Relaxed structures: AgCd

In AgCd, every Cd atom was replaced by Li, Mg or La. Each began in the structure of AgCd, and the atoms and the lattice relaxed within its symmetry.

AgCd (Pm-3m), relaxed in PBE (VASP):
{"group": "Pm-3m", "cell": {"a": 3.392}, "sites": [["Ag", "1a", 0, 0, 0], ["Cd", "1b", 0.5, 0.5, 0.5]]}

AgCd (Pm-3m), relaxed in WC (Quantum ESPRESSO):
{"group": "Pm-3m", "cell": {"a": 3.312}, "sites": [["Ag", "1a", 0, 0, 0], ["Cd", "1b", 0.5, 0.5, 0.5]]}

AgCd (Pm-3m), relaxed in rSCAN (GPAW):
{"group": "Pm-3m", "cell": {"a": 3.342}, "sites": [["Ag", "1a", 0, 0, 0], ["Cd", "1b", 0.5, 0.5, 0.5]]}

AgCd (Pm-3m), relaxed in PBEsol (SIESTA):
{"group": "Pm-3m", "cell": {"a": 3.29}, "sites": [["Ag", "1a", 0, 0, 0], ["Cd", "1b", 0.5, 0.5, 0.5]]}

AgLi (Pm-3m), relaxed in WC (Quantum ESPRESSO):
{"group": "Pm-3m", "cell": {"a": 3.113}, "sites": [["Ag", "1a", 0, 0, 0], ["Li", "1b", 0.5, 0.5, 0.5]]}

AgLi (Pm-3m), relaxed in rSCAN (GPAW):
{"group": "Pm-3m", "cell": {"a": 3.151}, "sites": [["Ag", "1a", 0, 0, 0], ["Li", "1b", 0.5, 0.5, 0.5]]}

AgMg (Pm-3m), relaxed in WC (Quantum ESPRESSO):
{"group": "Pm-3m", "cell": {"a": 3.287}, "sites": [["Ag", "1a", 0, 0, 0], ["Mg", "1b", 0.5, 0.5, 0.5]]}

AgMg (Pm-3m), relaxed in rSCAN (GPAW):
{"group": "Pm-3m", "cell": {"a": 3.307}, "sites": [["Ag", "1a", 0, 0, 0], ["Mg", "1b", 0.5, 0.5, 0.5]]}

AgLa (Pm-3m), relaxed in PBE (VASP):
{"group": "Pm-3m", "cell": {"a": 3.829}, "sites": [["Ag", "1a", 0, 0, 0], ["La", "1b", 0.5, 0.5, 0.5]]}

AgLa (Pm-3m), relaxed in WC (Quantum ESPRESSO):
{"group": "Pm-3m", "cell": {"a": 3.758}, "sites": [["Ag", "1a", 0, 0, 0], ["La", "1b", 0.5, 0.5, 0.5]]}

AgLa (Pm-3m), relaxed in rSCAN (GPAW):
{"group": "Pm-3m", "cell": {"a": 3.818}, "sites": [["Ag", "1a", 0, 0, 0], ["La", "1b", 0.5, 0.5, 0.5]]}

AgLa (Pm-3m), relaxed in PBEsol (SIESTA):
{"group": "Pm-3m", "cell": {"a": 3.725}, "sites": [["Ag", "1a", 0, 0, 0], ["La", "1b", 0.5, 0.5, 0.5]]}

AgMg (Pm-3m), held on the lattice of AgCd, relaxed in PBE (VASP):
{"group": "Pm-3m", "cell": {"a": 3.392}, "sites": [["Ag", "1a", 0, 0, 0], ["Mg", "1b", 0.5, 0.5, 0.5]]}

AgMg (Pm-3m), held on the lattice of AgCd, relaxed in WC (Quantum ESPRESSO):
{"group": "Pm-3m", "cell": {"a": 3.313}, "sites": [["Ag", "1a", 0, 0, 0], ["Mg", "1b", 0.5, 0.5, 0.5]]}

AgMg (Pm-3m), held on the lattice of AgCd, relaxed in rSCAN (GPAW):
{"group": "Pm-3m", "cell": {"a": 3.342}, "sites": [["Ag", "1a", 0, 0, 0], ["Mg", "1b", 0.5, 0.5, 0.5]]}
